LaFe8Si5 (I4/mcm)

The starting structure is Materials Project mp-1211378.

VASP relaxed the atoms and the lattice in PBE, with PBE PAW potentials (Si, Fe_pv, La), a 520 eV cutoff, Gaussian smearing of 0.1 eV and 5×5×5 k-points along the computed cell's own vectors. The spins are collinear and spin–orbit coupling is left out, so no moment has an orbital part. An atom's moment is the part within a sphere round it, so the atoms' moments needn't add up to the cell's. In a test, such moments on V to Ni lay typically 0.2 to 0.4 μB from measured ordered moments.

Computing times, on virtual CPUs of a shared Intel Xeon server
Method | k-points | Work | Runs | Total CPU time
PBE (VASP) | 5×5×5 | 1 cell of 28 atoms, relaxed | 2 | 3 h
A total includes any relaxation, mostly from another method's geometry, and further runs for band edges, spin states, other properties or references, whose cells and meshes can differ.

The PBE formation energy is against the pure elements, each relaxed by the same method, and has no fitted corrections. In a test on known compounds, such values lay typically 0.05 eV per atom from measured enthalpies, and over 0.18 in one case of ten. It doesn't show whether the crystal is stable against other compounds.

The crystal is tetragonal (I4/mcm). Its 28-atom cell in extended XYZ format, in Å:
28
Lattice="-3.9552 3.9552 5.7435 3.9552 -3.9552 5.7435 3.9552 3.9552 -5.7435" pbc="T T T"
Si 1.447 5.402 1.475
Si 2.508 -1.447 4.268
Si 2.508 -1.447 7.219
Si 2.508 1.447 1.475
Si 2.508 1.447 -1.475
Si 1.447 5.402 -1.475
Si 1.447 2.508 4.268
Si 1.447 2.508 7.219
Si 0 3.955 0
Si 3.955 0 0
Fe 4.845 0.89 2.004
Fe -0.89 3.065 3.739
Fe 3.065 -0.89 2.004
Fe -0.89 4.845 2.004
Fe 3.065 0.89 3.739
Fe 0.89 4.845 3.739
Fe 4.845 -0.89 3.739
Fe 0.89 3.065 2.004
Fe 0.474 1.603 0
Fe 3.481 2.352 5.743
Fe 6.307 0.474 0
Fe -0.474 1.603 5.743
Fe -2.352 3.481 5.743
Fe 4.429 2.352 0
Fe 1.603 0.474 5.743
Fe 2.352 3.481 0
La 0 0 2.872
La 0 0 8.615

Spin moments in μB, in the same order of atoms:
PBE: −0.06 −0.06 −0.06 −0.06 −0.06 −0.06 −0.06 −0.06 −0.04 −0.04 1.07 1.07 1.07 1.07 1.07 1.07 1.07 1.07 1.80 1.80 1.80 1.80 1.80 1.80 1.80 1.80 −0.08 −0.08

Property | Method and value
Net spin moment of the 28-atom cell | PBE gives 21.57 μB
Formation energy | PBE gives −0.432 eV/atom
Volume | PBE gives 12.84 Å³ per atom

In PBE the state given has parallel spins, and no gap or one of under 0.1 eV. Its spins started with sizes of 3 μB on Fe. The crystal was relaxed from a start with parallel spins. No other order was tried, so the true one is left open. The relaxation kept the symmetry of the atoms and their starting spins. Any distortions of under 0.02 Å were then averaged out.